Relaxed structures: Hf5Fe2Au

One point defect at a time was put into Hf5Fe2Au: Hf vacancy (14-fold site); Au vacancy. The perfect cell has 32 atoms. Its lattice was held, and the atoms relaxed.

A neutral Hf vacancy (14-fold site) in Hf5Fe2Au (I4/mcm), 32-atom cell, relaxed in r2SCAN:
{"group": "P4/m", "cell": {"a": 7.204, "c": 11.284}, "sites": [["Au", "2g", 0, 0, 0.2512], ["Au", "2h", 0.5, 0.5, 0.2458], ["Fe", "4j", 0.1484, 0.3747, 0], ["Fe", "4k", 0.1355, 0.6381, 0.5], ["Hf", "1b", 0, 0, 0.5], ["Hf", "1c", 0.5, 0.5, 0], ["Hf", "1d", 0.5, 0.5, 0.5], ["Hf", "8l", 0.1397, 0.6671, 0.1357], ["Hf", "8l", 0.1593, 0.352, 0.3598]]}

A neutral Hf vacancy (14-fold site) in Hf5Fe2Au (I4/mcm), 32-atom cell, relaxed in PBEsol:
{"group": "P4/m", "cell": {"a": 7.103, "c": 11.347}, "sites": [["Au", "2g", 0, 0, 0.2525], ["Au", "2h", 0.5, 0.5, 0.2445], ["Fe", "4j", 0.1482, 0.3747, 0], ["Fe", "4k", 0.1357, 0.6379, 0.5], ["Hf", "1b", 0, 0, 0.5], ["Hf", "1c", 0.5, 0.5, 0], ["Hf", "1d", 0.5, 0.5, 0.5], ["Hf", "8l", 0.1394, 0.6704, 0.1351], ["Hf", "8l", 0.1612, 0.3514, 0.359]]}

A neutral Au vacancy in Hf5Fe2Au (I4/mcm), 32-atom cell, relaxed in r2SCAN:
{"group": "P422", "cell": {"a": 7.204, "c": 11.284}, "sites": [["Au", "1b", 0, 0, 0.5], ["Au", "1c", 0.5, 0.5, 0], ["Au", "1d", 0.5, 0.5, 0.5], ["Fe", "8p", 0.1351, 0.3608, 0.7559], ["Hf", "2g", 0, 0, 0.2405], ["Hf", "2h", 0.5, 0.5, 0.2513], ["Hf", "8p", 0.1518, 0.3426, 0.3863], ["Hf", "8p", 0.1565, 0.3499, 0.1103]]}

A neutral Au vacancy in Hf5Fe2Au (I4/mcm), 32-atom cell, relaxed in PBEsol:
{"group": "P422", "cell": {"a": 7.103, "c": 11.347}, "sites": [["Au", "1b", 0, 0, 0.5], ["Au", "1c", 0.5, 0.5, 0], ["Au", "1d", 0.5, 0.5, 0.5], ["Fe", "8p", 0.1354, 0.3618, 0.7565], ["Hf", "2g", 0, 0, 0.2425], ["Hf", "2h", 0.5, 0.5, 0.2504], ["Hf", "8p", 0.1533, 0.3419, 0.3862], ["Hf", "8p", 0.1561, 0.3476, 0.1087]]}
